Relaxed structures: Cu3Al

In Cu3Al, one Al atom in 8 was replaced by Li, Co or Sb. All runs used one cell of 32 atoms, in which the atoms and the lattice relaxed.

Cu3Al (Fm-3m), relaxed in SG4 (VASP):
{"group": "Fm-3m", "cell": {"a": 5.778}, "sites": [["Al", "4b", 0, 0, 0.5], ["Cu", "4a", 0, 0, 0], ["Cu", "8c", 0.25, 0.25, 0.25]]}

Cu3Al (Fm-3m), relaxed in HSE03 (our DFT code):
{"group": "Fm-3m", "cell": {"a": 5.849}, "sites": [["Al", "4b", 0, 0, 0.5], ["Cu", "4a", 0, 0, 0], ["Cu", "8c", 0.25, 0.25, 0.25]]}

Li substituting for Al in Cu3Al (Fm-3m), 1 in 8, relaxed in r2SCAN (our DFT code):
{"group": "Fm-3m", "cell": {"a": 11.544}, "sites": [["Al", "4a", 0, 0, 0], ["Al", "24d", 0, 0.25, 0.25], ["Cu", "8c", 0.25, 0.25, 0.25], ["Cu", "24e", 0, 0, 0.2496], ["Cu", "32f", 0.1245, 0.1245, 0.3755], ["Cu", "32f", 0.125, 0.125, 0.125], ["Li", "4b", 0, 0, 0.5]]}

Li substituting for Al in Cu3Al (Fm-3m), 1 in 8, relaxed in PBEsol (our DFT code):
{"group": "Fm-3m", "cell": {"a": 11.513}, "sites": [["Al", "4a", 0, 0, 0], ["Al", "24d", 0, 0.25, 0.25], ["Cu", "8c", 0.25, 0.25, 0.25], ["Cu", "24e", 0, 0, 0.2496], ["Cu", "32f", 0.1242, 0.1242, 0.3758], ["Cu", "32f", 0.125, 0.125, 0.125], ["Li", "4b", 0, 0, 0.5]]}

Co substituting for Al in Cu3Al (Fm-3m), 1 in 8, spin-polarized, relaxed in r2SCAN (our DFT code):
{"group": "Fm-3m", "cell": {"a": 11.545}, "sites": [["Al", "4a", 0, 0, 0], ["Al", "24d", 0, 0.25, 0.25], ["Co", "4b", 0, 0, 0.5], ["Cu", "8c", 0.25, 0.25, 0.25], ["Cu", "24e", 0, 0, 0.2483], ["Cu", "32f", 0.1236, 0.1236, 0.3764], ["Cu", "32f", 0.1254, 0.1254, 0.1254]]}

Co substituting for Al in Cu3Al (Fm-3m), 1 in 8, spin-polarized, relaxed in PBEsol (our DFT code):
{"group": "Fm-3m", "cell": {"a": 11.497}, "sites": [["Al", "4a", 0, 0, 0], ["Al", "24d", 0, 0.25, 0.25], ["Co", "4b", 0, 0, 0.5], ["Cu", "8c", 0.25, 0.25, 0.25], ["Cu", "24e", 0, 0, 0.2503], ["Cu", "32f", 0.1228, 0.1228, 0.3772], ["Cu", "32f", 0.125, 0.125, 0.125]]}

Sb substituting for Al in Cu3Al (Fm-3m), 1 in 8, relaxed in r2SCAN (our DFT code):
{"group": "Fm-3m", "cell": {"a": 11.656}, "sites": [["Al", "4a", 0, 0, 0], ["Al", "24d", 0, 0.25, 0.25], ["Cu", "8c", 0.25, 0.25, 0.25], ["Cu", "24e", 0, 0, 0.2461], ["Cu", "32f", 0.1255, 0.1255, 0.1255], ["Cu", "32f", 0.1289, 0.1289, 0.3711], ["Sb", "4b", 0, 0, 0.5]]}

Sb substituting for Al in Cu3Al (Fm-3m), 1 in 8, relaxed in PBEsol (our DFT code):
{"group": "Fm-3m", "cell": {"a": 11.624}, "sites": [["Al", "4a", 0, 0, 0], ["Al", "24d", 0, 0.25, 0.25], ["Cu", "8c", 0.25, 0.25, 0.25], ["Cu", "24e", 0, 0, 0.2464], ["Cu", "32f", 0.1255, 0.1255, 0.1255], ["Cu", "32f", 0.1289, 0.1289, 0.3711], ["Sb", "4b", 0, 0, 0.5]]}

Sb substituting for Al in Cu3Al (Fm-3m), 1 in 8, relaxed in SG4 (VASP):
{"group": "Fm-3m", "cell": {"a": 11.64}, "sites": [["Al", "4a", 0, 0, 0], ["Al", "24d", 0, 0.25, 0.25], ["Cu", "8c", 0.25, 0.25, 0.25], ["Cu", "24e", 0, 0, 0.2467], ["Cu", "32f", 0.1255, 0.1255, 0.1255], ["Cu", "32f", 0.1288, 0.1288, 0.3712], ["Sb", "4b", 0, 0, 0.5]]}

Sb substituting for Al in Cu3Al (Fm-3m), 1 in 8, relaxed in HSE06 (our DFT code):
{"group": "Fm-3m", "cell": {"a": 11.781}, "sites": [["Al", "4a", 0, 0, 0], ["Al", "24d", 0, 0.25, 0.25], ["Cu", "8c", 0.25, 0.25, 0.25], ["Cu", "24e", 0, 0, 0.2466], ["Cu", "32f", 0.1255, 0.1255, 0.1255], ["Cu", "32f", 0.1287, 0.1287, 0.3713], ["Sb", "4b", 0, 0, 0.5]]}

Sb substituting for Al in Cu3Al (Fm-3m), 1 in 8, relaxed in HSE03 (our DFT code):
{"group": "Fm-3m", "cell": {"a": 11.79}, "sites": [["Al", "4a", 0, 0, 0], ["Al", "24d", 0, 0.25, 0.25], ["Cu", "8c", 0.25, 0.25, 0.25], ["Cu", "24e", 0, 0, 0.2465], ["Cu", "32f", 0.1255, 0.1255, 0.1255], ["Cu", "32f", 0.1288, 0.1288, 0.3712], ["Sb", "4b", 0, 0, 0.5]]}
